Relaxed structures: ScAu

In ScAu, a fraction x of the Au atoms was replaced by Cu. Every composition used one cell of 8 atoms with 4 of these sites, and the atoms and the lattice relaxed.

ScAu (Pm-3m), relaxed in AM05 (SIESTA):
{"group": "Pm-3m", "cell": {"a": 3.343}, "sites": [["Au", "1a", 0, 0, 0], ["Sc", "1b", 0.5, 0.5, 0.5]]}

Sc4CuAu3 (Im-3m), relaxed in PBEsol (Quantum ESPRESSO):
{"group": "Im-3m", "cell": {"a": 6.645}, "sites": [["Au", "6b", 0, 0, 0.5], ["Cu", "2a", 0, 0, 0], ["Sc", "8c", 0.25, 0.25, 0.25]]}

Sc4CuAu3 (Im-3m), relaxed in AM05 (SIESTA):
{"group": "Im-3m", "cell": {"a": 6.629}, "sites": [["Au", "6b", 0, 0, 0.5], ["Cu", "2a", 0, 0, 0], ["Sc", "8c", 0.25, 0.25, 0.25]]}

Sc2CuAu (P4/mmm), relaxed in r2SCAN (VASP):
{"group": "P4/mmm", "cell": {"a": 4.686, "c": 3.339}, "sites": [["Au", "1a", 0, 0, 0], ["Cu", "1c", 0.5, 0.5, 0], ["Sc", "2e", 0, 0.5, 0.5]]}

Sc2CuAu (P4/mmm), relaxed in PBEsol (Quantum ESPRESSO):
{"group": "P4/mmm", "cell": {"a": 4.641, "c": 3.305}, "sites": [["Au", "1a", 0, 0, 0], ["Cu", "1c", 0.5, 0.5, 0], ["Sc", "2e", 0, 0.5, 0.5]]}

Sc2CuAu (P4/mmm), relaxed in AM05 (SIESTA):
{"group": "P4/mmm", "cell": {"a": 4.631, "c": 3.295}, "sites": [["Au", "1a", 0, 0, 0], ["Cu", "1c", 0.5, 0.5, 0], ["Sc", "2e", 0, 0.5, 0.5]]}

Sc4Cu3Au (Im-3m), relaxed in PBEsol (Quantum ESPRESSO):
{"group": "Im-3m", "cell": {"a": 6.501}, "sites": [["Au", "2a", 0, 0, 0], ["Cu", "6b", 0, 0, 0.5], ["Sc", "8c", 0.25, 0.25, 0.25]]}

Sc4Cu3Au (Im-3m), relaxed in AM05 (SIESTA):
{"group": "Im-3m", "cell": {"a": 6.487}, "sites": [["Au", "2a", 0, 0, 0], ["Cu", "6b", 0, 0, 0.5], ["Sc", "8c", 0.25, 0.25, 0.25]]}

ScCu (Pm-3m), relaxed in r2SCAN (VASP):
{"group": "Pm-3m", "cell": {"a": 3.242}, "sites": [["Cu", "1a", 0, 0, 0], ["Sc", "1b", 0.5, 0.5, 0.5]]}

ScCu (Pm-3m), relaxed in AM05 (SIESTA):
{"group": "Pm-3m", "cell": {"a": 3.199}, "sites": [["Cu", "1a", 0, 0, 0], ["Sc", "1b", 0.5, 0.5, 0.5]]}
